Relaxed structures: Al2Se2ClBr

The amount of Sb in strained Al2Se2ClBr was varied, by putting it in place of one Se atom (site 1 of 2) in cells of 48, 24 and 12 atoms. In each cell the atoms and the lattice normal to the strained plane relaxed.

Sb substituting for Se (site 1 of 2) in Al2Se2ClBr (Pmm2), under -1.2% of biaxial strain in the (001) plane (on the ordered crystal's own axes), 6.25% Sb, relaxed in PBE+D3(BJ) (GPAW):
{"group": "Fmm2", "cell": {"a": 13.949, "b": 20.441, "c": 15.117}, "sites": [["Al", "8c", 0, 0.1244, 0.5595], ["Al", "8c", 0, 0.1294, 0.0546], ["Al", "8d", 0.1215, 0, 0.2013], ["Al", "8d", 0.1258, 0, 0.6945], ["Al", "16e", 0.1256, 0.2494, 0.1962], ["Al", "16e", 0.2488, 0.1255, 0.0589], ["Br", "16e", 0.1249, 0.1252, 0.4411], ["Br", "16e", 0.1283, 0.1324, 0.9371], ["Cl", "4a", 0, 0, 0.3113], ["Cl", "4a", 0, 0, 0.8009], ["Cl", "8b", 0.25, 0.25, 0.3027], ["Cl", "8c", 0, 0.2496, 0.8022], ["Cl", "8d", 0.2495, 0, 0.3024], ["Sb", "4a", 0, 0, 0.0611], ["Se", "4a", 0, 0, 0.575], ["Se", "8b", 0.25, 0.25, 0.0775], ["Se", "8c", 0, 0.2482, 0.5777], ["Se", "8d", 0.246, 0, 0.075], ["Se", "16e", 0.1238, 0.1257, 0.178], ["Se", "16e", 0.1258, 0.1242, 0.678]]}

Sb substituting for Se (site 1 of 2) in Al2Se2ClBr (Pmm2), under -1.2% of biaxial strain in the (001) plane (on the ordered crystal's own axes), 12.5% Sb, spin-polarized, relaxed in PBE+D3(BJ) (GPAW):
{"group": "Fmm2", "cell": {"a": 10.22, "b": 13.949, "c": 15.271}, "sites": [["Al", "8b", 0.25, 0.25, 0.1912], ["Al", "8c", 0, 0.1224, 0.0479], ["Al", "8c", 0, 0.1261, 0.5539], ["Al", "8d", 0.2423, 0, 0.6953], ["Br", "16e", 0.2351, 0.1282, 0.811], ["Cl", "4a", 0, 0, 0.4485], ["Cl", "4a", 0, 0, 0.9403], ["Cl", "8c", 0, 0.2492, 0.9475], ["Sb", "4a", 0, 0, 0.1867], ["Se", "4a", 0, 0, 0.6722], ["Se", "8c", 0, 0.2438, 0.1724], ["Se", "16e", 0.2473, 0.1246, 0.573]]}

Sb substituting for Se (site 1 of 2) in Al2Se2ClBr (Pmm2), under -1.2% of biaxial strain in the (001) plane (on the ordered crystal's own axes), 25% Sb, relaxed in PBE+D3(BJ) (GPAW):
12
Lattice="-3.4872 -5.1102 0 -3.4872 5.1102 0 3.4872 0 -7.7212" pbc="T T T"
Se 0 -2.555 -6.928
Se 0 2.555 -6.928
Al -3.433 0 -6.5
Al -0.054 0 -6.5
Cl 1.744 0 -4.984
Cl -1.744 0 -4.841
Br -3.487 -2.555 -2.912
Br -3.487 2.555 -2.912
Al -1.744 -2.485 -1.093
Al -1.744 2.485 -1.093
Sb -5.231 0 -0.919
Se -1.744 0 -0.715
